Computed properties of Mo3WRh8 (Cm)

This crystal was derived from MoRh2 (Cmcm) by replacing 25% of the Mo by W in an ordered pattern.

How was it computed?
Structure relaxed by r2SCAN in a DFT program. Also run on that structure: the hybrid HSE06. Relaxed separately: PBEsol.

Computing times, on virtual CPUs of a shared AMD EPYC server
Method | k-points | One run
r2SCAN | 7×7×4 | 3.8 min on 1 CPU
PBEsol | 7×7×4 | 3.2 min on 1 CPU
HSE06 | 7×7×4 | 6.7 min on 8 CPUs
One run is the wall time to compute the 12-atom cell from scratch, at fixed geometry with those k-points, plus any analysis of its bands, orbitals and charges, which differs between methods.

HSE06 tends to make a metal's bands too wide and its moments too large, so a GGA is often nearer to measurement. The density of states is a broadened average over interpolated bands, and can be 20% or more from the value at the Fermi level itself.

What does the calculation predict?
Method | Formation energy (eV/atom) | Volume per atom (Å³) | Bulk modulus (GPa) | Density of states within 0.4 eV of E_F (states/eV per atom)
r2SCAN | −0.251 | 14.20 | n/a | 0.73
HSE06 | n/a | n/a | n/a | 0.55
PBEsol | −0.267 | 13.99 | 306 | 0.76

It has no band gap in r2SCAN, and the states at the Fermi level are mainly Rh d and Mo d. It has none in HSE06 either.

What is known of its stability?
At 0 K, PBEsol finds no imaginary vibration at the zone centre, though the machine-learned potential SevenNet-0 finds it unstable, with imaginary vibration at the zone centre (down to 59i cm⁻¹).

Where are the atoms?
The crystal is monoclinic (Cm). Its primitive cell in extended XYZ format, in Å:
12
Lattice="-2.7469 0 4.3662 -2.7469 0 -4.3662 -1.3735 -7.1016 0" pbc="T T T"
W -4.119 -5.517 3.275
Mo -4.119 -5.51 -1.092
Mo -2.748 -1.589 1.092
Mo -2.748 -1.589 -3.275
Rh -1.373 -0.789 -1.092
Rh -4.123 -0.789 -1.092
Rh -2.746 -6.311 1.091
Rh -5.493 -6.311 1.092
Rh -2.746 -3.186 3.275
Rh -2.747 -3.185 -1.092
Rh -4.121 -3.918 1.093
Rh -4.121 -3.918 -3.276